Relaxed structures: InAlP2

A uniaxial stress strained InAlP2 along [0001]. Positive strain is tensile. Indices refer to the conventional cell of the ordered crystal (R3m). On the cubic axes of the simpler crystal in which Al and In aren't told apart, [0001] is of the type <111>. The atoms and the rest of the lattice relaxed, so that the only stress is the imposed one.

InAlP2 (R3m), -1% uniaxial strain along [0001], relaxed in r2SCAN (VASP):
{"group": "R3m", "cell": {"a": 4.026, "c": 19.53}, "sites": [["Al", "3a", 0, 0, 0.0005], ["In", "3a", 0, 0, 0.4997], ["P", "3a", 0, 0, 0.3693], ["P", "3a", 0, 0, 0.8805]]}

InAlP2 (R3m), -1% uniaxial strain along [0001], relaxed in PBEsol (Quantum ESPRESSO):
{"group": "R3m", "cell": {"a": 4.016, "c": 19.452}, "sites": [["Al", "3a", 0, 0, 0.0007], ["In", "3a", 0, 0, 0.4996], ["P", "3a", 0, 0, 0.3694], ["P", "3a", 0, 0, 0.8803]]}

InAlP2 (R3m), +1% uniaxial strain along [0001], relaxed in r2SCAN (VASP):
{"group": "R3m", "cell": {"a": 4.009, "c": 19.924}, "sites": [["Al", "3a", 0, 0, 0.0002], ["In", "3a", 0, 0, 0.501], ["P", "3a", 0, 0, 0.1189], ["P", "3a", 0, 0, 0.63]]}

InAlP2 (R3m), +1% uniaxial strain along [0001], relaxed in PBEsol (Quantum ESPRESSO):
{"group": "R3m", "cell": {"a": 3.998, "c": 19.844}, "sites": [["Al", "3a", 0, 0, 0], ["In", "3a", 0, 0, 0.501], ["P", "3a", 0, 0, 0.1191], ["P", "3a", 0, 0, 0.6299]]}

InAlP2 (R3m), +2% uniaxial strain along [0001], relaxed in r2SCAN (VASP):
{"group": "R3m", "cell": {"a": 4.001, "c": 20.121}, "sites": [["Al", "3a", 0, 0, 0.9996], ["In", "3a", 0, 0, 0.4988], ["P", "3a", 0, 0, 0.3703], ["P", "3a", 0, 0, 0.8814]]}

InAlP2 (R3m), +2% uniaxial strain along [0001], relaxed in PBEsol (Quantum ESPRESSO):
{"group": "R3m", "cell": {"a": 3.989, "c": 20.041}, "sites": [["Al", "3a", 0, 0, 0.0003], ["In", "3a", 0, 0, 0.5013], ["P", "3a", 0, 0, 0.1188], ["P", "3a", 0, 0, 0.6295]]}

InAlP2 (R3m), +2% uniaxial strain along [0001], other dimensions held, relaxed in r2SCAN (VASP):
{"group": "R3m", "cell": {"a": 4.017, "c": 20.121}, "sites": [["Al", "3a", 0, 0, 0.9996], ["In", "3a", 0, 0, 0.499], ["P", "3a", 0, 0, 0.3702], ["P", "3a", 0, 0, 0.8812]]}

InAlP2 (R3m), +2% uniaxial strain along [0001], other dimensions held, relaxed in PBEsol (Quantum ESPRESSO):
{"group": "R3m", "cell": {"a": 4.007, "c": 20.041}, "sites": [["Al", "3a", 0, 0, 0.0002], ["In", "3a", 0, 0, 0.5011], ["P", "3a", 0, 0, 0.119], ["P", "3a", 0, 0, 0.6296]]}
